Relaxed structures: BiTeO3I

In BiTeO3I, one Bi atom in 4 was replaced by Sn, Sb or Pb. All runs used one cell of 24 atoms, in which the atoms and the lattice relaxed.

BiTeO3I (P21/c), relaxed in r2SCAN+D3(BJ):
{"group": "P2_1/c", "cell": {"a": 9.101, "b": 7.097, "c": 8.031, "beta": 104.11}, "sites": [["Bi", "4e", 0.0962, 0.1244, 0.3286], ["I", "4e", 0.37, 0.1647, 0.6458], ["O", "4e", 0.0705, 0.6468, 0.9725], ["O", "4e", 0.1077, 0.0024, 0.8738], ["O", "4e", 0.2093, 0.6191, 0.7259], ["Te", "4e", 0.2359, 0.6775, 0.5058]]}

BiTeO3I (P21/c), relaxed in rVV10:
{"group": "P2_1/c", "cell": {"a": 9.142, "b": 7.152, "c": 8.12, "beta": 104.17}, "sites": [["Bi", "4e", 0.0962, 0.1316, 0.3283], ["I", "4e", 0.3739, 0.1609, 0.6466], ["O", "4e", 0.0668, 0.6513, 0.9694], ["O", "4e", 0.1109, 0.0074, 0.8732], ["O", "4e", 0.2164, 0.6176, 0.7293], ["Te", "4e", 0.24, 0.6773, 0.5062]]}

Sn substituting for Bi in BiTeO3I (P21/c), 1 in 4, spin-polarized, relaxed in r2SCAN+D3(BJ):
24
Lattice="0.012 7.1539 -0.0402 -2.0787 -0.0485 7.703 9.1228 0.0141 0.0668" pbc="T T T"
Te 2.133 5.9 0.067
O 8.379 2.609 0.19
O 7.957 0.079 1.115
I 3.147 2.489 1.092
Bi 7.898 4.444 1.379
O 1.439 6.339 1.765
O 6.621 2.725 2.102
Sn 0.116 0.677 2.649
I 5.029 6.017 2.69
O 0.202 3.522 2.827
O -0.331 6.027 3.641
Te 5.971 2.256 3.814
Te 1.104 4.757 3.902
O 7.409 1.001 4.075
O 6.851 3.553 4.834
I 1.994 1.211 4.914
Bi 6.829 6.21 5.217
O 0.404 4.356 5.602
O 5.638 0.81 6.023
Bi -0.842 2.645 6.416
I 3.995 4.841 6.54
O -0.825 -0.033 6.735
O -1.387 4.606 7.48
Te 4.93 1.24 7.727

Sn substituting for Bi in BiTeO3I (P21/c), 1 in 4, spin-polarized, relaxed in rVV10:
24
Lattice="-0.0283 7.1748 -0.0475 -2.0657 -0.0442 7.8201 9.1328 -0.0373 0.0856" pbc="T T T"
Te 2.157 5.905 0.046
O 8.347 2.561 0.213
I 3.122 2.506 1.112
O 7.988 -0.009 1.156
Bi 7.849 4.454 1.42
O 1.518 6.357 1.801
O 6.508 2.695 2.127
Sn 0.196 0.756 2.68
I 4.971 6.027 2.757
O 0.175 3.461 2.859
O -0.348 6.023 3.657
Te 5.919 2.188 3.889
Te 1.12 4.731 3.94
O 7.461 0.996 4.183
O 6.778 3.55 4.931
I 2.1 1.229 5.035
Bi 6.851 6.132 5.307
O 0.419 4.357 5.686
O 5.632 0.758 6.119
Bi -0.904 2.605 6.495
I 3.919 4.85 6.686
O -0.749 0.008 6.821
O -1.44 4.659 7.559
Te 4.902 1.147 7.866

Sb substituting for Bi in BiTeO3I (P21/c), 1 in 4, relaxed in r2SCAN+D3(BJ):
24
Lattice="0.0614 7.1426 -0.0007 -2.0633 -0.0186 7.6989 9.1291 0.0781 0.0864" pbc="T T T"
Te 2.17 5.895 0.056
O 8.447 2.602 0.229
O 7.915 0.076 1.124
I 3.157 2.513 1.155
Bi 7.964 4.467 1.394
O 1.479 6.356 1.774
O 6.685 2.772 2.152
Sb 0.122 0.685 2.542
I 5.056 6.028 2.749
O 0.273 3.609 2.882
O -0.251 6.129 3.632
Te 5.989 2.368 3.864
Te 1.186 4.842 3.928
O 7.368 1.06 4.124
O 6.931 3.626 4.872
I 2.026 1.204 5.054
Bi 6.844 6.297 5.263
O 0.437 4.467 5.62
O 5.582 0.852 6.049
Bi -0.713 2.649 6.389
I 4.044 4.809 6.576
O -0.858 0.015 6.732
O -1.325 4.622 7.502
Te 4.938 1.338 7.754

Pb substituting for Bi in BiTeO3I (P21/c), 1 in 4, spin-polarized, relaxed in r2SCAN+D3(BJ):
24
Lattice="-0.0439 7.214 0.0055 -2.0524 0.019 7.6847 9.3241 -0.0562 0.1505" pbc="T T T"
Te 2.124 5.865 0.088
O 8.558 2.533 0.33
I 3.296 2.265 1.007
O 7.985 7.159 1.082
Bi 8.131 4.437 1.474
O 1.415 6.239 1.773
O 6.825 2.752 2.249
Pb 0.239 0.971 2.486
O 0.284 3.669 2.838
I 5.043 5.895 2.837
O -0.403 6.151 3.721
Te 6.106 2.272 3.921
Te 1.071 4.973 3.935
O 7.532 1.021 4.183
O 6.98 3.563 4.978
I 2.175 1.289 5.211
Bi 7.059 6.342 5.293
O 0.402 4.396 5.613
O 5.825 0.87 6.062
Bi -0.92 2.747 6.335
I 4.058 4.895 6.69
O -0.835 7.166 6.732
O -1.357 4.613 7.494
Te 5.096 1.253 7.762

Pb substituting for Bi in BiTeO3I (P21/c), 1 in 4, spin-polarized, relaxed in rVV10:
24
Lattice="-0.037 7.2406 0.0083 -2.0549 0.0199 7.7686 9.3423 -0.0473 0.154" pbc="T T T"
Te 2.186 5.897 0.07
O 8.615 2.507 0.371
I 3.299 2.38 1.073
O 7.941 7.13 1.102
Bi 8.171 4.515 1.501
O 1.496 6.279 1.798
O 6.772 2.802 2.264
Pb 0.244 1.018 2.509
O 0.355 3.643 2.849
I 5.004 6.014 2.883
O -0.433 6.116 3.721
Te 6.076 2.305 3.981
Te 1.134 4.99 3.974
O 7.575 1.079 4.281
O 6.959 3.639 5.054
I 2.234 1.185 5.228
Bi 7.073 6.333 5.37
O 0.51 4.381 5.697
O 5.748 0.857 6.117
Bi -0.909 2.708 6.403
O -0.746 0.015 6.78
I 4.03 4.813 6.763
O -1.385 4.688 7.516
Te 5.057 1.267 7.865
